Relaxed structures from a DFT study of interstitial Mg in HfS2 (P-3m1)

They can include metastable forms and reference structures, such as a clean host or a free molecule. Learned potentials proposed many of the starting structures, and made any amorphous part.

A periodic cell (Hf18MgS36, charge +2), relaxed in r2SCAN+rVV10:
55
Lattice="10.8913 0 0 5.4457 9.4321 0 0 0 11.7602" pbc="T T T"
Hf 5.447 3.169 0.046
S 10.891 2.049 1.355
S 3.613 2.113 1.434
S 7.282 2.111 1.436
S 5.446 5.29 1.432
S 9.066 5.257 1.422
S 12.717 5.26 1.418
S 7.197 8.448 1.353
S 10.892 8.421 1.408
S 14.586 8.45 1.355
Mg 10.893 0.019 2.936
S 5.45 1.05 4.446
S 3.626 4.209 4.449
S 7.272 4.207 4.447
S 10.897 4.179 4.433
S 9.062 7.366 4.437
S 12.729 7.364 4.433
S 1.755 1.025 4.51
S 9.143 1.024 4.511
S 5.449 7.423 4.511
Hf 10.898 6.3 5.823
Hf 3.663 0.008 5.903
Hf 7.229 0.002 5.903
Hf 5.451 3.154 5.873
Hf 9.08 3.189 5.898
Hf 12.714 3.186 5.901
Hf 7.293 6.282 5.896
Hf 14.495 6.279 5.9
Hf 10.889 0.009 6.197
S 3.627 2.108 7.306
S 7.272 2.105 7.303
S 5.447 5.258 7.299
S 9.101 5.265 7.314
S 12.688 5.266 7.316
S 10.895 8.369 7.316
S 10.896 2.176 7.39
S 7.325 8.364 7.389
S 14.464 8.362 7.391
S 1.871 1.111 10.234
S 9.021 1.11 10.234
S 5.447 7.296 10.238
S 5.446 1.103 10.308
S 3.657 4.206 10.312
S 7.24 4.207 10.311
S 10.892 4.205 10.323
S 9.073 7.37 10.326
S 12.708 7.369 10.326
Hf 10.897 0.033 11.433
Hf 3.661 0.047 11.72
Hf 7.236 0.046 11.722
Hf 1.846 3.194 11.724
Hf 9.046 3.188 11.728
Hf 7.264 6.282 11.729
Hf 14.517 6.288 11.726
Hf 10.887 6.307 11.755

A periodic cell (Hf36MgS72, charge +2), relaxed in r2SCAN+rVV10:
109
Lattice="10.8913 -6.2881 -5.8801 0 12.5762 -5.8801 10.8913 6.2881 5.8801" pbc="T T T"
Mg 10.892 6.292 -8.821
S 10.892 -2.097 -7.316
S 9.076 1.068 -7.306
S 12.707 1.069 -7.306
S 7.277 4.206 -7.299
S 14.506 4.205 -7.299
S 5.459 7.333 -7.307
S 16.323 7.333 -7.307
S 3.627 10.487 -7.317
S 7.275 10.477 -7.305
S 10.892 10.465 -7.298
S 14.509 10.477 -7.306
S 18.157 10.487 -7.317
S 10.891 4.272 -7.229
S 9.143 7.303 -7.23
S 12.641 7.304 -7.23
Hf 10.892 0.004 -5.882
Hf 5.446 9.435 -5.882
Hf 16.337 9.435 -5.882
Hf 9.039 3.12 -5.843
Hf 12.744 3.121 -5.844
Hf 7.218 6.274 -5.844
Hf 14.565 6.274 -5.844
Hf 9.07 9.481 -5.843
Hf 12.713 9.481 -5.843
Hf 10.892 6.291 -5.546
S 10.892 -4.264 -4.534
S 9.077 -1.06 -4.458
S 12.707 -1.06 -4.458
S 3.617 8.395 -4.458
S 18.166 8.396 -4.458
S 5.434 11.538 -4.458
S 16.351 11.538 -4.457
S 1.75 11.569 -4.533
S 20.034 11.568 -4.532
S 7.241 2.091 -4.436
S 10.892 2.105 -4.447
S 14.542 2.091 -4.438
S 5.429 5.23 -4.437
S 9.016 5.21 -4.355
S 12.767 5.211 -4.355
S 16.355 5.23 -4.437
S 7.265 8.384 -4.445
S 14.518 8.384 -4.446
S 10.892 8.455 -4.354
S 9.079 11.553 -4.437
S 12.704 11.553 -4.436
S 1.876 1.086 -1.527
S 19.907 1.085 -1.527
S 10.892 16.706 -1.528
S 5.463 1.066 -1.446
S 9.075 1.053 -1.442
S 12.71 1.052 -1.442
S 16.32 1.065 -1.446
S 3.651 4.204 -1.447
S 7.258 4.194 -1.433
S 10.891 4.195 -1.433
S 14.525 4.195 -1.432
S 18.133 4.204 -1.446
S 5.446 7.337 -1.442
S 9.075 7.341 -1.434
S 12.708 7.341 -1.434
S 16.338 7.338 -1.442
S 7.264 10.487 -1.441
S 10.892 10.487 -1.432
S 14.521 10.486 -1.442
S 9.08 13.607 -1.447
S 12.704 13.607 -1.446
Hf 3.674 0.022 -0.039
Hf 7.268 0.015 -0.002
Hf 10.892 0.024 -0.015
Hf 14.517 0.013 -0.001
Hf 18.11 0.022 -0.038
Hf 1.853 3.176 -0.039
Hf 5.463 3.158 0.013
Hf 9.079 3.153 -0.002
Hf 12.704 3.152 -0.002
Hf 16.32 3.157 0.013
Hf 19.931 3.175 -0.039
Hf 3.643 6.292 -0.002
Hf 7.268 6.291 -0.001
Hf 10.892 6.292 -0.002
Hf 14.516 6.293 -0.001
Hf 18.14 6.292 -0.001
Hf 5.465 9.426 -0.015
Hf 9.08 9.431 -0.002
Hf 12.704 9.431 -0.001
Hf 16.319 9.425 -0.015
Hf 7.266 12.571 -0.002
Hf 10.891 12.56 0.013
Hf 14.517 12.569 -0.002
Hf 9.071 15.679 -0.039
Hf 12.712 15.679 -0.039
S 3.615 2.09 1.417
S 7.262 2.098 1.439
S 10.891 2.097 1.429
S 14.52 2.097 1.439
S 18.169 2.089 1.417
S 5.445 5.245 1.439
S 9.076 5.243 1.43
S 12.708 5.243 1.43
S 16.338 5.246 1.439
S 7.26 8.388 1.429
S 10.892 8.389 1.431
S 14.524 8.389 1.43
S 9.073 11.531 1.438
S 12.71 11.531 1.439
S 10.892 14.694 1.416
Hf 10.892 6.294 5.545

A periodic cell (Hf18MgS36, charge +2), relaxed in HSE06:
55
Lattice="10.8913 0 0 5.4457 9.4321 0 0 0 11.7602" pbc="T T T"
Hf 5.448 3.167 0.052
S 7.191 8.451 1.35
S 10.89 2.04 1.352
S 3.61 2.111 1.434
S 7.285 2.109 1.438
S 5.446 5.291 1.434
S 9.065 5.258 1.421
S 12.716 5.261 1.419
S 10.893 8.419 1.412
S 14.592 8.453 1.352
Mg 10.893 0.019 2.933
S 5.45 1.052 4.447
S 3.627 4.21 4.448
S 7.272 4.209 4.447
S 10.897 4.177 4.432
S 9.059 7.368 4.436
S 12.731 7.366 4.433
S 1.747 1.021 4.513
S 9.15 1.022 4.514
S 5.449 7.432 4.514
Hf 10.897 6.3 5.816
Hf 3.663 0.009 5.898
Hf 7.229 0.003 5.898
Hf 5.452 3.157 5.87
Hf 9.079 3.19 5.893
Hf 12.716 3.187 5.896
Hf 7.293 6.283 5.892
Hf 14.495 6.279 5.895
Hf 10.889 0.01 6.203
S 3.627 2.109 7.298
S 7.274 2.105 7.295
S 5.447 5.263 7.292
S 9.103 5.267 7.307
S 12.686 5.268 7.309
S 10.894 8.367 7.308
S 10.897 2.184 7.389
S 7.33 8.362 7.388
S 14.458 8.36 7.389
S 1.881 1.114 10.235
S 9.013 1.112 10.234
S 5.445 7.288 10.237
S 5.446 1.105 10.314
S 3.658 4.202 10.321
S 7.239 4.204 10.319
S 10.891 4.201 10.332
S 9.069 7.37 10.333
S 12.712 7.369 10.335
Hf 10.897 0.032 11.423
Hf 3.664 0.044 11.726
Hf 7.234 0.044 11.728
Hf 1.845 3.192 11.731
Hf 9.046 3.186 11.734
Hf 7.262 6.281 11.733
Hf 14.519 6.285 11.731
Hf 10.887 6.306 11.757

A periodic cell (Hf18MgS36, charge +1, net moment 1 μB), relaxed in HSE06:
55
Lattice="10.8913 0 0 5.4457 9.4321 0 0 0 11.7602" pbc="T T T"
Hf 5.444 3.164 0.042
S 10.888 2.045 1.358
S 3.612 2.111 1.44
S 7.28 2.111 1.445
S 5.442 5.285 1.438
S 9.06 5.254 1.414
S 12.718 5.256 1.419
S 7.193 8.448 1.356
S 10.893 8.414 1.411
S 14.586 8.451 1.363
Mg 10.893 0.019 2.933
S 5.449 1.057 4.446
S 3.626 4.214 4.449
S 10.899 4.182 4.428
S 9.063 7.367 4.428
S 12.73 7.367 4.429
S 1.753 1.023 4.501
S 9.148 1.025 4.507
S 7.278 4.212 4.454
S 5.453 7.428 4.508
Hf 10.9 6.303 5.825
Hf 3.665 0.005 5.9
Hf 7.229 -0.001 5.895
Hf 5.447 3.156 5.873
Hf 9.086 3.188 5.897
Hf 12.715 3.187 5.899
Hf 7.297 6.29 5.896
Hf 14.491 6.285 5.895
Hf 10.89 0.009 6.181
S 3.625 2.107 7.308
S 7.272 2.103 7.299
S 5.444 5.265 7.296
S 9.101 5.265 7.309
S 12.689 5.267 7.321
S 10.896 8.371 7.32
S 10.896 2.177 7.386
S 7.324 8.365 7.387
S 14.46 8.363 7.389
S 1.878 1.111 10.235
S 9.019 1.11 10.236
S 5.447 7.295 10.24
S 5.444 1.101 10.302
S 3.655 4.203 10.309
S 7.24 4.205 10.316
S 10.895 4.198 10.329
S 9.071 7.373 10.332
S 12.713 7.371 10.325
Hf 10.895 0.033 11.444
Hf 7.232 0.048 11.725
Hf 3.664 0.05 11.73
Hf 1.85 3.187 11.731
Hf 9.042 3.18 11.73
Hf 7.255 6.282 11.729
Hf 14.517 6.285 11.729
Hf 10.893 6.307 11.754

A periodic cell (Hf18MgS36, charge +2), relaxed in DD-RSH-CAM:
55
Lattice="10.8913 0 0 5.4457 9.4321 0 0 0 11.7602" pbc="T T T"
Hf 5.447 3.169 0.054
S 10.891 2.038 1.355
S 3.609 2.109 1.439
S 7.285 2.108 1.441
S 5.445 5.292 1.44
S 9.065 5.259 1.423
S 12.717 5.261 1.422
S 10.893 8.42 1.418
S 7.189 8.452 1.353
S 14.595 8.454 1.355
Mg 10.893 0.019 2.933
S 5.449 1.052 4.444
S 3.626 4.21 4.444
S 7.273 4.21 4.443
S 10.897 4.177 4.427
S 9.058 7.368 4.43
S 12.732 7.365 4.428
S 1.745 1.02 4.51
S 9.152 1.021 4.511
S 5.449 7.435 4.511
Hf 10.897 6.301 5.813
Hf 3.661 0.007 5.897
Hf 7.23 0.002 5.897
Hf 5.452 3.159 5.87
Hf 9.08 3.19 5.893
Hf 12.714 3.186 5.895
Hf 7.293 6.285 5.891
Hf 14.496 6.28 5.894
Hf 10.889 0.01 6.207
S 3.627 2.108 7.3
S 7.274 2.105 7.298
S 5.448 5.265 7.295
S 9.103 5.268 7.309
S 12.685 5.268 7.31
S 10.894 8.367 7.31
S 10.897 2.186 7.394
S 7.332 8.361 7.394
S 14.457 8.358 7.394
S 1.883 1.114 10.23
S 9.011 1.112 10.229
S 5.445 7.286 10.231
S 5.446 1.105 10.313
S 3.658 4.203 10.318
S 7.238 4.204 10.317
S 10.891 4.203 10.33
S 9.067 7.369 10.33
S 12.714 7.368 10.33
Hf 10.897 0.031 11.42
Hf 3.664 0.043 11.728
Hf 7.235 0.042 11.729
Hf 1.845 3.192 11.732
Hf 9.047 3.185 11.735
Hf 3.629 6.286 11.732
Hf 7.26 6.282 11.734
Hf 10.888 6.31 11.758

A periodic cell (Hf18MgS36, charge +1, net moment 1 μB), relaxed in DD-RSH-CAM:
55
Lattice="10.8913 0 0 5.4457 9.4321 0 0 0 11.7602" pbc="T T T"
Hf 5.444 3.165 0.044
S 10.888 2.044 1.362
S 3.612 2.111 1.446
S 5.443 5.287 1.444
S 9.059 5.254 1.42
S 12.718 5.255 1.424
S 7.192 8.449 1.36
S 10.893 8.414 1.415
S 14.588 8.452 1.367
S 7.281 2.11 1.45
Mg 10.893 0.019 2.933
S 5.449 1.057 4.441
S 3.625 4.214 4.444
S 7.279 4.212 4.449
S 10.899 4.182 4.421
S 9.063 7.367 4.423
S 12.73 7.367 4.423
S 1.751 1.022 4.497
S 9.149 1.024 4.503
S 5.453 7.429 4.504
Hf 10.9 6.303 5.824
Hf 3.664 0.005 5.899
Hf 5.447 3.156 5.872
Hf 9.087 3.187 5.896
Hf 12.715 3.187 5.898
Hf 7.297 6.29 5.895
Hf 14.491 6.285 5.894
Hf 12.675 9.431 5.894
Hf 10.89 0.008 6.184
S 3.625 2.107 7.311
S 7.272 2.103 7.302
S 5.444 5.266 7.3
S 9.101 5.265 7.313
S 12.689 5.267 7.324
S 10.897 8.37 7.324
S 10.895 2.178 7.39
S 7.326 8.364 7.392
S 14.459 8.362 7.394
S 1.879 1.112 10.23
S 9.018 1.111 10.231
S 5.447 7.293 10.236
S 5.444 1.101 10.299
S 3.655 4.203 10.305
S 7.24 4.206 10.313
S 10.895 4.198 10.324
S 9.071 7.372 10.327
S 12.712 7.37 10.321
Hf 10.895 0.033 11.442
Hf 3.663 0.05 11.731
Hf 7.233 0.048 11.726
Hf 1.849 3.187 11.732
Hf 9.043 3.18 11.731
Hf 7.256 6.283 11.73
Hf 14.517 6.286 11.73
Hf 10.893 6.306 11.755
